Relaxed structures: Sr3SSe2

Films of Sr3SSe2 with (010) faces were cut to different thicknesses. Each has the bulk's composition, and bare surfaces. The in-plane lattice was held at the bulk's, and all atoms relaxed.

Sr3SSe2 (Immm), relaxed in HSE06 (VASP):
{"group": "Immm", "cell": {"a": 4.375, "b": 6.2, "c": 13.141}, "sites": [["S", "2d", 0, 0.5, 0], ["Se", "4j", 0, 0.5, 0.3324], ["Sr", "2a", 0, 0, 0], ["Sr", "4i", 0, 0, 0.339]]}

Sr3SSe2 (Immm), relaxed in WC (SIESTA):
{"group": "Immm", "cell": {"a": 4.331, "b": 6.139, "c": 13.015}, "sites": [["S", "2d", 0, 0.5, 0], ["Se", "4j", 0, 0.5, 0.3321], ["Sr", "2a", 0, 0, 0], ["Sr", "4i", 0, 0, 0.339]]}

The (010) surface of Sr3SSe2 (Immm), 6.1 Å film, relaxed in HSE06 (VASP):
12
Lattice="13.1408 0 0 0 4.3754 0 0 0 16.0662" pbc="T T F"
Se 4.345 0 6.392
Se 8.796 0 6.392
Sr 6.57 2.188 6.523
S 0 0 6.589
Sr 2.115 2.188 6.607
Sr 11.026 2.188 6.607
Sr 0 0 9.543
Sr 4.456 0 9.459
Sr 8.685 0 9.459
S 6.57 2.188 9.477
Se 2.226 2.188 9.674
Se 10.915 2.188 9.674

The (010) surface of Sr3SSe2 (Immm), 6.1 Å film, relaxed in PBEsol (VASP):
12
Lattice="13.005 0 0 0 4.3293 0 0 0 16.0662" pbc="T T F"
Se 4.299 0 6.41
Se 8.706 0 6.41
Sr 6.502 2.165 6.534
S 0 0 6.608
Sr 2.091 2.165 6.618
Sr 10.914 2.165 6.618
Sr 4.412 0 9.448
Sr 8.593 0 9.448
Sr 0 0 9.533
S 6.502 2.165 9.458
Se 2.204 2.165 9.656
Se 10.801 2.165 9.656

The (010) surface of Sr3SSe2 (Immm), 6.1 Å film, relaxed in r2SCAN (VASP):
12
Lattice="13.1583 0 0 0 4.3811 0 0 0 16.0662" pbc="T T F"
Se 4.351 0 6.396
Se 8.807 0 6.396
Sr 6.579 2.191 6.52
S 0 0 6.585
Sr 2.119 2.191 6.598
Sr 11.04 2.191 6.598
Sr 0 0 9.546
Sr 4.461 0 9.468
Sr 8.698 0 9.468
S 6.579 2.191 9.481
Se 2.228 2.191 9.67
Se 10.93 2.191 9.67

The (010) surface of Sr3SSe2 (Immm), 6.1 Å film, relaxed in WC (SIESTA):
12
Lattice="13.0151 0 0 0 4.3311 0 0 0 16.0662" pbc="T T F"
Se 4.303 0 6.394
Se 8.713 0 6.394
Sr 6.508 2.166 6.542
S 0 0 6.598
Sr 2.095 2.166 6.631
Sr 10.92 2.166 6.631
Sr 4.413 0 9.435
Sr 8.602 0 9.435
Sr 0 0 9.525
S 6.508 2.166 9.468
Se 2.205 2.166 9.672
Se 10.81 2.166 9.672

The (010) surface of Sr3SSe2 (Immm), 9.2 Å film, relaxed in HSE06 (VASP):
18
Lattice="13.1408 0 0 0 4.3754 0 0 0 19.1324" pbc="T T F"
Se 4.356 0 6.423
Se 8.785 0 6.423
S 0 0 6.519
Sr 2.115 2.188 6.526
Sr 11.026 2.188 6.526
Sr 6.57 2.188 6.568
Sr 0 0 9.566
Sr 4.436 0 9.566
Sr 8.704 0 9.566
Se 2.206 2.188 9.566
S 6.57 2.188 9.566
Se 10.935 2.188 9.566
S 0 0 12.613
Sr 2.115 2.188 12.607
Sr 6.57 2.188 12.564
Sr 11.026 2.188 12.607
Se 4.356 0 12.71
Se 8.785 0 12.71

The (010) surface of Sr3SSe2 (Immm), 9.2 Å film, relaxed in PBEsol (VASP):
18
Lattice="13.005 0 0 0 4.3293 0 0 0 19.1324" pbc="T T F"
Se 4.31 0 6.458
Se 8.695 0 6.458
S 0 0 6.555
Sr 2.092 2.165 6.554
Sr 6.502 2.165 6.599
Sr 10.913 2.165 6.554
Sr 0 0 9.566
Sr 4.393 0 9.566
Sr 8.612 0 9.566
Se 2.185 2.165 9.566
S 6.502 2.165 9.566
Se 10.82 2.165 9.566
Sr 6.502 2.165 12.533
S 0 0 12.578
Sr 2.092 2.165 12.578
Sr 10.913 2.165 12.578
Se 4.31 0 12.675
Se 8.695 0 12.675

The (010) surface of Sr3SSe2 (Immm), 9.2 Å film, relaxed in r2SCAN (VASP):
18
Lattice="13.1583 0 0 0 4.3811 0 0 0 19.1324" pbc="T T F"
Se 4.362 0 6.423
Se 8.796 0 6.423
S 0 0 6.517
Sr 2.119 2.191 6.519
Sr 11.039 2.191 6.519
Sr 6.579 2.191 6.562
Sr 0 0 9.566
Sr 4.442 0 9.566
Sr 8.716 0 9.566
Se 2.209 2.191 9.566
S 6.579 2.191 9.566
Se 10.949 2.191 9.566
S 0 0 12.615
Sr 2.119 2.191 12.613
Sr 6.579 2.191 12.57
Sr 11.039 2.191 12.613
Se 4.362 0 12.71
Se 8.796 0 12.71

The (010) surface of Sr3SSe2 (Immm), 9.2 Å film, relaxed in WC (SIESTA):
18
Lattice="13.0151 0 0 0 4.3311 0 0 0 19.1324" pbc="T T F"
Se 4.314 0 6.448
Se 8.701 0 6.448
S 0 0 6.545
Sr 2.095 2.166 6.56
Sr 6.508 2.166 6.606
Sr 10.92 2.166 6.56
Sr 0 0 9.566
Sr 4.394 0 9.566
Sr 8.622 0 9.566
Se 2.187 2.166 9.566
S 6.508 2.166 9.566
Se 10.828 2.166 9.566
Sr 6.508 2.166 12.526
S 0 0 12.588
Sr 2.095 2.166 12.572
Sr 10.92 2.166 12.572
Se 4.314 0 12.684
Se 8.701 0 12.684

The (010) surface of Sr3SSe2 (Immm), 12.3 Å film, relaxed in HSE06 (VASP):
24
Lattice="13.1408 0 0 0 4.3754 0 0 0 22.1986" pbc="T T F"
Se 4.352 0 6.386
Se 8.788 0 6.386
S 0 0 6.529
Sr 2.11 2.188 6.527
Sr 6.57 2.188 6.534
Sr 11.03 2.188 6.527
Sr 4.443 0 9.51
Sr 8.697 0 9.51
S 6.57 2.188 9.528
Sr 0 0 9.567
Se 2.204 2.188 9.574
Se 10.937 2.188 9.574
Se 4.366 0 12.624
Se 8.774 0 12.624
Sr 6.57 2.188 12.632
S 0 0 12.67
Sr 2.127 2.188 12.688
Sr 11.014 2.188 12.688
Sr 0 0 15.664
Sr 4.46 0 15.671
Sr 8.681 0 15.671
S 6.57 2.188 15.67
Se 2.218 2.188 15.812
Se 10.923 2.188 15.812

The (010) surface of Sr3SSe2 (Immm), 12.3 Å film, relaxed in PBEsol (VASP):
24
Lattice="13.005 0 0 0 4.3293 0 0 0 22.1986" pbc="T T F"
Se 4.306 0 6.437
Se 8.699 0 6.437
S 0 0 6.582
Sr 2.087 2.165 6.572
Sr 6.502 2.165 6.581
Sr 10.918 2.165 6.572
Sr 4.399 0 9.529
Sr 8.606 0 9.529
S 6.502 2.165 9.546
Sr 0 0 9.587
Se 2.184 2.165 9.591
Se 10.821 2.165 9.591
Se 4.319 0 12.608
Se 8.686 0 12.608
Sr 6.502 2.165 12.611
S 0 0 12.652
Sr 2.103 2.165 12.67
Sr 10.902 2.165 12.67
Sr 0 0 15.617
Sr 4.415 0 15.627
Sr 8.59 0 15.627
S 6.502 2.165 15.616
Se 2.197 2.165 15.762
Se 10.808 2.165 15.762

The (010) surface of Sr3SSe2 (Immm), 12.3 Å film, relaxed in r2SCAN (VASP):
24
Lattice="13.1583 0 0 0 4.3811 0 0 0 22.1986" pbc="T T F"
Se 4.358 0 6.384
Se 8.8 0 6.384
S 0 0 6.525
Sr 2.114 2.191 6.518
Sr 6.579 2.191 6.525
Sr 11.044 2.191 6.518
Sr 4.448 0 9.511
Sr 8.71 0 9.511
S 6.579 2.191 9.527
Sr 0 0 9.567
Se 2.207 2.191 9.572
Se 10.951 2.191 9.572
Se 4.372 0 12.627
Se 8.786 0 12.627
Sr 6.579 2.191 12.631
S 0 0 12.672
Sr 2.131 2.191 12.688
Sr 11.027 2.191 12.688
Sr 0 0 15.673
Sr 4.465 0 15.681
Sr 8.693 0 15.681
S 6.579 2.191 15.674
Se 2.221 2.191 15.814
Se 10.937 2.191 15.814

The (010) surface of Sr3SSe2 (Immm), 12.3 Å film, relaxed in WC (SIESTA):
24
Lattice="13.0151 0 0 0 4.3311 0 0 0 22.1986" pbc="T T F"
Se 4.31 0 6.422
Se 8.705 0 6.422
S 0 0 6.575
Sr 2.09 2.166 6.582
Sr 6.508 2.166 6.585
Sr 10.925 2.166 6.582
Sr 4.401 0 9.521
Sr 8.614 0 9.521
S 6.508 2.166 9.546
Sr 0 0 9.586
Se 2.186 2.166 9.598
Se 10.829 2.166 9.598
Se 4.321 0 12.601
Se 8.694 0 12.601
Sr 6.508 2.166 12.613
S 0 0 12.653
Sr 2.106 2.166 12.678
Sr 10.909 2.166 12.678
Sr 0 0 15.614
Sr 4.418 0 15.616
Sr 8.597 0 15.616
S 6.508 2.166 15.624
Se 2.198 2.166 15.777
Se 10.817 2.166 15.777
